Relaxed structures: AgBGeO4

Films of AgBGeO4 with (100) faces were cut to different thicknesses. Each has the bulk's composition, and bare surfaces. Indices refer to the conventional cell of the ordered crystal (I-4). The in-plane lattice was held at the bulk's, and all atoms relaxed.

The (100) surface of AgBGeO4 (I-4), 4.9 Å film, relaxed in r2SCAN (VASP):
14
Lattice="4.878 0 0 0 7.0413 0 0 0 17.5839" pbc="T T F"
Ag 2.433 3.44 6.942
O 4.755 3.076 7.618
O 4.27 0.599 7.714
O 1.612 1.412 7.72
O 2.311 5.482 7.94
B 0.229 1.684 8.145
Ge 2.69 0.151 8.263
Ge 4.627 3.671 9.32
B 2.21 5.205 9.439
O 0.128 1.961 9.644
O 3.047 4.12 9.87
O 0.827 4.932 9.864
O 2.562 6.596 9.966
Ag 0.006 6.961 10.641

The (100) surface of AgBGeO4 (I-4), 4.9 Å film, relaxed in PBEsol (Quantum ESPRESSO):
14
Lattice="4.8583 0 0 0 7.0269 0 0 0 17.5839" pbc="T T F"
Ag 2.433 3.432 6.995
O 4.736 3.077 7.611
O 4.261 0.592 7.681
O 1.61 1.418 7.692
O 2.302 5.456 7.956
B 0.226 1.684 8.132
Ge 2.684 0.152 8.259
Ge 4.604 3.665 9.325
B 2.204 5.197 9.451
O 0.127 1.943 9.627
O 3.026 4.105 9.902
O 0.819 4.932 9.892
O 2.551 6.591 9.973
Ag 4.854 6.945 10.589

The (100) surface of AgBGeO4 (I-4), 4.9 Å film, relaxed in HSE06 (VASP):
14
Lattice="4.8743 0 0 0 7.0662 0 0 0 17.5839" pbc="T T F"
Ag 2.428 3.458 6.891
O 4.75 3.071 7.632
O 4.259 0.609 7.741
O 1.609 1.409 7.747
O 2.313 5.512 7.93
B 0.227 1.691 8.165
Ge 2.685 0.149 8.266
Ge 4.627 3.682 9.318
B 2.21 5.224 9.419
O 0.124 1.979 9.654
O 3.053 4.142 9.843
O 0.828 4.943 9.837
O 2.561 6.604 9.952
Ag 0.009 6.991 10.693

The (100) surface of AgBGeO4 (I-4), 9.7 Å film, relaxed in r2SCAN (VASP):
28
Lattice="4.878 0 0 0 7.0413 0 0 0 22.44" pbc="T T F"
Ag 3.152 1.564 4.995
O 0.995 1.526 5.401
B 0.685 1.259 6.661
O 4.239 0.788 6.919
O 1.496 1.387 7.808
Ge 3.166 1.094 8.292
O 3.878 2.608 8.905
O 2.996 6.584 9.131
O 1.218 4.83 9.395
Ag 0.266 0.303 9.938
Ge 4.777 3.765 9.947
B 2.371 5.563 10.067
O 3.442 4.712 10.588
O 0.652 2.746 11.187
O 1.787 6.267 11.253
O 3.875 1.191 11.852
B 0.068 2.042 12.373
Ge 2.54 0.245 12.493
Ag 2.173 3.823 12.502
O 1.221 1.31 13.045
O 4.321 3.063 13.309
O 3.439 6.128 13.535
Ge 4.151 4.615 14.148
O 0.943 4.907 14.632
O 3.078 4.309 15.521
B 1.754 4.779 15.779
O 1.444 5.046 17.039
Ag 4.165 5.084 17.445

The (100) surface of AgBGeO4 (I-4), 9.7 Å film, relaxed in PBEsol (Quantum ESPRESSO):
28
Lattice="4.8583 0 0 0 7.0269 0 0 0 22.44" pbc="T T F"
Ag 3.141 1.715 5.132
O 1.016 1.654 5.513
B 0.691 1.275 6.744
O 4.227 0.766 6.933
O 1.474 1.301 7.922
Ge 3.185 1.051 8.349
O 3.848 2.636 8.872
O 3.035 6.476 9.127
O 1.203 4.814 9.389
Ag 0.285 0.3 9.903
Ge 4.748 3.749 9.964
B 2.356 5.521 10.081
O 3.395 4.654 10.656
O 0.674 2.738 11.202
O 1.755 6.251 11.238
O 3.892 1.141 11.784
B 0.073 2.007 12.359
Ge 2.539 0.236 12.476
Ag 2.144 3.814 12.537
O 1.226 1.3 13.051
O 4.252 2.962 13.313
O 3.439 6.149 13.568
Ge 4.102 4.564 14.091
O 0.955 4.814 14.518
O 3.06 4.279 15.507
B 1.739 4.789 15.696
O 1.413 5.167 16.927
Ag 4.147 5.228 17.308

The (100) surface of AgBGeO4 (I-4), 9.7 Å film, relaxed in HSE06 (VASP):
28
Lattice="4.8743 0 0 0 7.0662 0 0 0 22.44" pbc="T T F"
Ag 3.261 1.138 4.791
O 1.109 1.202 5.244
B 0.802 1.22 6.531
O 4.339 0.867 6.867
O 1.631 1.581 7.603
Ge 3.22 1.179 8.181
O 3.974 2.578 8.966
O 2.975 6.71 9.02
O 1.251 4.884 9.381
Ge 4.808 3.831 9.928
B 2.392 5.684 9.981
Ag 0.102 0.259 10.132
O 3.489 4.845 10.465
O 1.85 6.418 11.169
O 0.587 2.885 11.271
O 3.823 1.312 11.975
Ag 2.335 3.793 12.308
Ge 2.504 0.298 12.512
B 0.045 2.15 12.459
O 1.186 1.351 13.059
O 4.337 3.177 13.42
O 3.338 6.111 13.474
Ge 4.092 4.712 14.259
O 0.806 5.114 14.837
O 2.972 4.4 15.572
B 1.635 4.753 15.909
O 1.328 4.735 17.196
Ag 4.051 4.671 17.649

The (100) surface of AgBGeO4 (I-4), 12.1 Å film, relaxed in r2SCAN (VASP):
35
Lattice="4.878 0 0 0 7.0413 0 0 0 24.868" pbc="T T F"
Ag 3.15 1.622 4.967
O 0.991 1.571 5.372
B 0.685 1.283 6.629
O 4.238 0.81 6.876
O 1.5 1.396 7.774
Ge 3.153 1.038 8.254
O 3.905 2.465 9.015
O 2.961 6.484 9.001
O 1.265 4.668 9.374
Ag 0.188 0.186 9.925
Ge 4.805 3.677 9.996
B 2.379 5.486 9.992
O 3.494 4.71 10.543
O 1.78 6.225 11.142
O 0.597 2.755 11.351
O 3.796 1.117 11.824
Ge 2.439 0.182 12.434
B 0 1.931 12.434
Ag 2.439 3.718 12.434
O 1.082 1.117 13.044
O 4.281 2.755 13.517
O 3.098 6.225 13.726
O 1.384 4.71 14.325
Ag 4.69 0.186 14.943
Ge 0.073 3.677 14.873
B 2.499 5.486 14.876
O 3.613 4.668 15.494
O 0.973 2.465 15.853
O 1.917 6.484 15.867
Ge 1.725 1.038 16.615
O 3.378 1.396 17.094
O 0.64 0.81 17.992
B 4.193 1.283 18.239
O 3.886 1.571 19.496
Ag 1.728 1.622 19.901

The (100) surface of AgBGeO4 (I-4), 12.1 Å film, relaxed in PBEsol (Quantum ESPRESSO):
35
Lattice="4.8583 0 0 0 7.0269 0 0 0 24.868" pbc="T T F"
Ag 3.114 1.832 5.139
O 0.991 1.75 5.52
B 0.666 1.316 6.733
O 4.2 0.801 6.896
O 1.448 1.289 7.911
Ge 3.153 0.998 8.322
O 3.845 2.514 8.99
O 3.003 6.384 9.013
O 1.268 4.632 9.382
Ag 0.205 0.196 9.894
Ge 4.785 3.653 10.024
B 2.371 5.442 10.018
O 3.47 4.672 10.626
O 1.742 6.206 11.133
O 0.623 2.697 11.357
O 3.791 1.078 11.79
Ge 2.429 0.156 12.434
B 0 1.885 12.434
Ag 2.429 3.658 12.434
O 1.068 1.078 13.078
O 4.235 2.697 13.511
O 3.116 6.206 13.735
O 1.388 4.672 14.242
Ge 0.073 3.653 14.844
B 2.487 5.442 14.85
Ag 4.653 0.196 14.974
O 3.591 4.632 15.486
O 1.014 2.514 15.878
O 1.855 6.384 15.855
Ge 1.706 0.998 16.546
O 3.41 1.289 16.957
O 0.658 0.801 17.972
B 4.193 1.316 18.135
O 3.868 1.75 19.348
Ag 1.744 1.832 19.729
